Computed properties of MnIrO4 (P2/m)

MnIrO4 was derived from MnCoO4 (P21) by replacing Co by Ir, then relaxing it anew from a structure of space group P2/m.

How was it computed?
Our DFT code relaxed the cell in rVV10, with our DFT code's soft PAW datasets, plane waves to 420 eV, Gaussian smearing of 0.1 eV.

Computing times, on virtual CPUs of a shared AMD EPYC server
Method | k-points | One run
rVV10 (our DFT code) | 8×12×7 | 73 s on 1 CPU
MS-B86bl (VASP) | 8×12×7 | not given
HSE06+D3(BJ) (VASP) | 4×7×4 | not given
PBEsol+DMFT (w2dynamics) | 12×8×8 | not given
One run is the wall time to compute the 6-atom cell from scratch, at fixed geometry with those k-points, plus any analysis of its bands, orbitals and charges, which differs between methods. DMFT's k-points and times are for primitive cells, which can have fewer atoms, and one run covers its bands and all the iterations of its loop.

rVV10 often misses the gap of magnetic compounds like this one. The formation energy's elemental references include antiferromagnetic fcc Mn. The density of states is a broadened average over interpolated bands, and can be 20% or more from the value at the Fermi level itself. Bulk MnIrO4 (P2/m) was computed with parallel spins. At its relaxed geometry under rVV10, one antiparallel start ends about 30 meV per magnetic atom higher, and no other order was tried. The geometry comes from the rVV10 functional, which tends to make lattice constants too large, by up to about 3%. The k-mesh alone can make changes of about 3% in the density of states, so its trend here is hardly resolved.

Where are the atoms?
data_MnIrO4
_symmetry_space_group_name_H-M 'P2/m'
_symmetry_Int_Tables_number 10
_cell_length_a 4.644
_cell_length_b 3.055
_cell_length_c 5.23
_cell_angle_alpha 90
_cell_angle_beta 111.52
_cell_angle_gamma 90
loop_
_atom_site_label
_atom_site_fract_x
_atom_site_fract_y
_atom_site_fract_z
O1 0.2183 0 0.726
O2 0.2196 0.5 0.2501
Mn1 0 0.5 0.5
Ir1 0 0 0

What does the calculation predict?
Formation energy (eV/atom): rVV10 gives −1.215
Spin moment per atom (μB): rVV10 gives 0.37
Volume per atom (Å³): rVV10 gives 11.51
Density of states at E_F (states/eV per atom): rVV10 gives 0.48

It has no band gap in rVV10, and the states at the Fermi level are mainly Ir d and O p. The hybrid HSE06+D3(BJ) in our DFT code has no result, as its electronic state failed the program's own checks. Dynamical mean-field theory (PBEsol+DMFT in w2dynamics; U = 6.8 eV and J = 0.76 eV on Mn d; a static U of 8 eV on O p) describes the paramagnet at 600 K. Such results depend on U and J, and some true Mott insulators stay metals. The paramagnet is a metal whose carriers scatter off the localised d electrons of Mn, so no mass enhancement is given. It has unscreened d moments of up to 3.1 μB.